Crystal record: Li6S2Se (I4/mmm)

The starting structure is a calculated one from the Alexandria database (agm003483255).

Structure relaxed by PBEsol in the program VASP. Also run on that structure: the hybrid HSE06 (VASP).

Computing times, on virtual CPUs of a shared Intel Xeon server
Method | k-points | One run
PBEsol (VASP) | 7×7×7 | 75 s on 1 CPU
r2SCAN (VASP) | 7×7×7 | 2.5 min on 1 CPU
mTASK (VASP) | 7×7×7 | 13 min on 1 CPU
DD-RSH-CAM (VASP) | 4×4×4 | 7 min on 2 CPUs
HSE06 (VASP) | 4×4×4 | 6.6 min on 2 CPUs
One run is the wall time to compute the 9-atom cell from scratch, at fixed geometry with those k-points, plus any analysis of its bands, orbitals and charges, which differs between methods. One run of DD-RSH-CAM (VASP) leaves out the run for its permittivity.

The formation energy's elemental references include the S8 molecule. For the thermal conductivity, force constants were fitted to randomly displaced supercells, with k-meshes of their own, for the phonons' Boltzmann equation with three-phonon, four-phonon and isotope scattering. The crystal is perfect, ordered and at its 0 K volume, and conduction and scattering by electrons are left out. With PBEsol, half of about 90 measured crystals came within a fifth and nine in ten within a factor of 1.7, not counting the softest and most anharmonic, for which no value is given. Heat that tunnels between modes is added, by Wigner's formula. A random alloy can conduct several times less than an ordered one, and tens of times less if its masses differ widely. A learned potential lacks long-range dipole forces, and is typically 10 to 25% from DFT.

Property | Method and value
Band gap (eV) | PBEsol gives 2.99, HSE06 gives 4.07
Formation energy (eV/atom) | PBEsol gives −1.321
Volume per atom (Å³) | PBEsol gives 15.86
Mean lattice thermal conductivity at 300 K (W/(m K)) | PBEsol gives 7.81

In PBEsol the gap is indirect; the valence edge is mainly Se p and S p. mTASK in the program VASP disagrees on the band gap, giving 5.38 eV.

At 0 K, PBEsol finds no imaginary vibration at the zone centre.

The crystal is tetragonal (I4/mmm). Its primitive cell in JSON:
{"lattice_angstrom": [[0.0, -4.0645, 0.0], [-4.0645, 0.0, 0.0], [2.0322, -2.0322, -8.6425]], "species": ["Li", "Li", "Li", "Li", "Li", "Li", "S", "S", "Se"], "fractional": [[0.75, 0.75, 0.5], [0.25, 0.25, 0.5], [0.5874, 0.9126, 0.8251], [0.4126, 0.0874, 0.1749], [0.0874, 0.4126, 0.8251], [0.9126, 0.5874, 0.1749], [0.3312, 0.6688, 0.3376], [0.6688, 0.3312, 0.6624], [0.0, 0.0, 0.0]]}